Relaxed structures: Zr3Ge2SiN8

In Zr3Ge2SiN8, one Zr atom in 6 (6-fold site) was replaced by Nb, In or Bi. All runs used one cell of 28 atoms, in which the atoms and the lattice relaxed.

Zr3Ge2SiN8 (Imm2), relaxed in PBEsol:
{"group": "Imm2", "cell": {"a": 5.894, "b": 6.192, "c": 9.082}, "sites": [["Ge", "4c", 0.2499, 0.5, 0.5938], ["N", "4c", 0.2471, 0, 0.8813], ["N", "4c", 0.2485, 0.5, 0.9179], ["N", "4d", 0, 0.2044, 0.1154], ["N", "4d", 0, 0.2673, 0.6258], ["Si", "2a", 0, 0, 0.5126], ["Zr", "2b", 0, 0.5, 0.2283], ["Zr", "4d", 0, 0.2609, 0.8703]]}

Zr3Ge2SiN8 (Imm2), relaxed in HSE03:
{"group": "Imm2", "cell": {"a": 5.882, "b": 6.201, "c": 9.086}, "sites": [["Ge", "4c", 0.2492, 0.5, 0.5922], ["N", "4c", 0.247, 0, 0.8806], ["N", "4c", 0.2488, 0.5, 0.9191], ["N", "4d", 0, 0.2028, 0.1156], ["N", "4d", 0, 0.2711, 0.6261], ["Si", "2a", 0, 0, 0.5121], ["Zr", "2b", 0, 0.5, 0.2271], ["Zr", "4d", 0, 0.2607, 0.8718]]}

Zr3Ge2SiN8 (Imm2), relaxed in HSE06:
{"group": "Imm2", "cell": {"a": 5.878, "b": 6.2, "c": 9.08}, "sites": [["Ge", "4c", 0.2492, 0.5, 0.5922], ["N", "4c", 0.247, 0, 0.8806], ["N", "4c", 0.2487, 0.5, 0.9191], ["N", "4d", 0, 0.2026, 0.1156], ["N", "4d", 0, 0.2714, 0.626], ["Si", "2a", 0, 0, 0.5121], ["Zr", "2b", 0, 0.5, 0.227], ["Zr", "4d", 0, 0.2607, 0.8719]]}

Nb substituting for Zr (6-fold site) in Zr3Ge2SiN8 (Imm2), 1 in 6, spin-polarized, relaxed in PBEsol:
28
Lattice="-5.8879 0 0 0 -6.1296 -0.0051 0 0.0073 9.1073" pbc="T T T"
Si -2.944 -3.049 0.114
Ge -4.413 -0.007 0.864
Ge -1.475 -0.007 0.864
N 0 -4.879 1.041
N -2.944 -1.438 1.124
N 0 -1.272 1.063
N -2.944 -4.667 1.197
Zr 0 -3.093 2.112
Zr -2.944 -1.447 3.327
Nb -2.944 -4.751 3.361
N -4.371 -3.105 3.46
N -1.517 -3.105 3.46
N -4.411 -6.061 3.829
N -1.477 -6.061 3.829
Si 0 -6.095 4.726
Ge -4.409 -3.064 5.374
Ge -1.479 -3.064 5.374
N -2.944 -4.344 5.538
N -2.944 -1.801 5.585
N 0 -4.461 5.707
N 0 -1.598 5.688
Zr -2.944 0.001 6.645
Zr 0 -4.517 7.933
Zr 0 -1.591 7.912
N -4.424 0.005 8.041
N -1.464 0.005 8.041
N -4.413 -3.06 8.336
N -1.475 -3.06 8.336

Nb substituting for Zr (6-fold site) in Zr3Ge2SiN8 (Imm2), 1 in 6, spin-polarized, relaxed in HSE03:
28
Lattice="-5.8786 0 0 0 -6.1287 -0.0043 0 0.0061 9.1207" pbc="T T T"
Si -2.939 -3.047 0.114
Ge -4.402 -0.002 0.847
Ge -1.477 -0.002 0.847
N 0 -4.884 1.041
N -2.939 -1.423 1.13
N 0 -1.257 1.062
N -2.939 -4.703 1.198
Zr 0 -3.088 2.103
Zr -2.939 -1.433 3.343
Nb -2.939 -4.749 3.389
N -4.368 -3.105 3.459
N -1.51 -3.105 3.459
N -4.408 -6.071 3.849
N -1.471 -6.071 3.849
Si 0 -6.096 4.733
Ge -4.405 -3.063 5.362
Ge -1.473 -3.063 5.362
N -2.939 -4.337 5.55
N -2.939 -1.814 5.594
N 0 -4.441 5.72
N 0 -1.617 5.7
Zr -2.939 -0.003 6.645
Zr 0 -1.592 7.94
Zr 0 -4.518 7.957
N -4.419 0.006 8.046
N -1.46 0.006 8.046
N -4.404 -3.06 8.363
N -1.475 -3.06 8.363

Nb substituting for Zr (6-fold site) in Zr3Ge2SiN8 (Imm2), 1 in 6, spin-polarized, relaxed in HSE06:
28
Lattice="-5.875 0 0 0 -6.1264 -0.0042 0 0.0059 9.1149" pbc="T T T"
Si -2.937 -3.045 0.114
Ge -4.399 -0.001 0.846
Ge -1.476 -0.001 0.846
N 0 -4.883 1.041
N -2.937 -1.421 1.129
N 0 -1.256 1.061
N -2.937 -4.703 1.197
Zr 0 -3.087 2.101
Zr -2.937 -1.432 3.342
Nb -2.937 -4.747 3.387
N -4.366 -3.104 3.457
N -1.509 -3.104 3.457
N -4.405 -6.07 3.848
N -1.47 -6.07 3.848
Si 0 -6.094 4.73
Ge -4.403 -3.062 5.358
Ge -1.472 -3.062 5.358
N -2.937 -4.334 5.547
N -2.937 -1.814 5.591
N 0 -4.439 5.716
N 0 -1.619 5.696
Zr -2.937 -0.003 6.64
Zr 0 -1.591 7.936
Zr 0 -4.516 7.953
N -4.415 0.006 8.04
N -1.459 0.006 8.04
N -4.402 -3.059 8.358
N -1.473 -3.059 8.358

In substituting for Zr (6-fold site) in Zr3Ge2SiN8 (Imm2), 1 in 6, spin-polarized, relaxed in PBEsol:
28
Lattice="-5.9176 0 0 0 -6.1663 0.0014 0 -0.002 9.1474" pbc="T T T"
Si -2.959 -3.079 0.134
Ge -4.421 -6.161 0.811
Ge -1.496 -6.161 0.811
N 0 -1.243 1.035
N 0 -4.912 1.051
N -2.959 -4.803 1.111
N -2.959 -1.444 1.14
Zr 0 -3.073 2.089
In -2.959 -4.659 3.337
Zr -2.959 -1.398 3.359
N -4.443 -3.043 3.473
N -1.475 -3.043 3.473
N -4.435 -0.071 3.955
N -1.482 -0.071 3.955
Si 0 -6.144 4.773
Ge -4.457 -3.074 5.367
Ge -1.461 -3.074 5.367
N -2.959 -1.842 5.632
N 0 -4.504 5.738
N -2.959 -4.314 5.655
N 0 -1.695 5.753
Zr -2.959 -0.006 6.628
Zr 0 -4.561 7.947
Zr 0 -1.612 7.958
N -4.457 -0.007 8.032
N -1.461 -0.007 8.032
N -4.454 -3.094 8.445
N -1.464 -3.094 8.445

In substituting for Zr (6-fold site) in Zr3Ge2SiN8 (Imm2), 1 in 6, spin-polarized, relaxed in HSE03:
28
Lattice="-5.9054 0 0 0 -6.1782 0.0085 0 -0.0126 9.1425" pbc="T T T"
Si -2.953 -3.079 0.13
Ge -4.408 -6.17 0.8
Ge -1.498 -6.17 0.8
N 0 -1.231 1.039
N 0 -4.929 1.052
N -2.953 -4.826 1.113
N -2.953 -1.423 1.145
Zr 0 -3.076 2.08
In -2.953 -4.674 3.332
Zr -2.953 -1.417 3.377
N -4.432 -3.056 3.467
N -1.473 -3.056 3.467
N -4.409 -0.066 4
N -1.496 -0.066 4
Si 0 -6.167 4.778
Ge -4.464 -3.095 5.348
Ge -1.441 -3.095 5.348
N -2.953 -1.884 5.642
N 0 -4.5 5.74
N -2.953 -4.311 5.657
N 0 -1.73 5.755
Zr -2.953 -0.017 6.599
Zr 0 -4.578 7.963
Zr 0 -1.624 7.965
N -4.447 -0.016 8.017
N -1.458 -0.016 8.017
N -4.442 -3.107 8.451
N -1.463 -3.107 8.451

In substituting for Zr (6-fold site) in Zr3Ge2SiN8 (Imm2), 1 in 6, spin-polarized, relaxed in HSE06:
28
Lattice="-5.8999 0 0 0 -6.1749 0.008 0 -0.0118 9.1362" pbc="T T T"
Si -2.95 -3.079 0.13
Ge -4.403 -6.167 0.798
Ge -1.497 -6.167 0.798
N 0 -1.23 1.039
N 0 -4.928 1.051
N -2.95 -4.825 1.113
N -2.95 -1.42 1.144
Zr 0 -3.075 2.076
In -2.95 -4.671 3.331
Zr -2.95 -1.417 3.376
N -4.429 -3.054 3.464
N -1.471 -3.054 3.464
N -4.406 -0.065 3.996
N -1.494 -0.065 3.996
Si 0 -6.162 4.773
Ge -4.46 -3.092 5.344
Ge -1.44 -3.092 5.344
N -2.95 -1.882 5.638
N 0 -4.497 5.735
N -2.95 -4.305 5.654
N 0 -1.731 5.751
Zr -2.95 -0.015 6.593
Zr 0 -4.575 7.958
Zr 0 -1.622 7.962
N -4.443 -0.016 8.012
N -1.457 -0.016 8.012
N -4.438 -3.105 8.446
N -1.461 -3.105 8.446

Bi substituting for Zr (6-fold site) in Zr3Ge2SiN8 (Imm2), 1 in 6, relaxed in PBEsol:
28
Lattice="-5.9259 0 0 0 -6.2785 0.0424 0 -0.0621 9.1423" pbc="T T T"
Si -2.963 -3.144 0.073
Ge -4.427 -6.261 0.78
Ge -1.499 -6.261 0.78
N -2.963 -4.815 0.961
N 0 -1.24 1.039
N 0 -4.988 1.082
N -2.963 -1.356 1.149
Zr 0 -3.103 2.041
Bi -2.963 -4.794 3.35
Zr -2.963 -1.45 3.417
N -4.454 -3.115 3.478
N -1.472 -3.115 3.478
N -4.41 -0.21 4.218
N -1.516 -0.21 4.218
Si 0 -0.057 4.936
Ge -4.455 -3.173 5.433
Ge -1.471 -3.173 5.433
N -2.963 -4.438 5.623
N -2.963 -1.963 5.662
N 0 -4.608 5.774
N 0 -1.845 5.796
Zr -2.963 -0.058 6.509
N -4.472 -6.323 8.002
N -1.454 -6.323 8.002
Zr 0 -4.678 7.969
Zr 0 -1.678 7.974
N -4.47 -3.178 8.42
N -1.456 -3.178 8.42

Bi substituting for Zr (6-fold site) in Zr3Ge2SiN8 (Imm2), 1 in 6, relaxed in r2SCAN (doubtful: it relaxed to a cell whose proportions differ from the given one's by over 8%):
28
Lattice="-5.8444 0 0 0 -6.7145 0.0097 0 -0.02 8.9491" pbc="T T T"
Ge -4.384 -6.679 0.767
Ge -1.461 -6.679 0.767
N -2.922 -5.217 0.89
N 0 -1.324 1.035
N 0 -5.43 1.086
N -2.922 -0.986 1.371
Zr 0 -3.304 1.839
Bi -2.922 -5.085 3.254
N -4.387 -3.293 3.338
N -1.457 -3.293 3.338
Zr -2.922 -1.594 3.35
N -4.339 -0.111 4.106
N -1.505 -0.111 4.106
Si 0 -6.305 4.571
Ge -4.369 -3.356 5.295
Ge -1.475 -3.356 5.295
N 0 -4.921 5.57
N -2.922 -4.63 5.571
N -2.922 -2.066 5.578
N 0 -2.357 5.834
Zr -2.922 -0.059 6.294
Zr 0 -4.973 7.735
Zr 0 -1.722 7.812
N -4.426 -0.017 7.768
N -1.418 -0.017 7.768
N -4.451 -3.413 8.369
N -1.393 -3.413 8.369
Si -2.922 -3.866 8.817
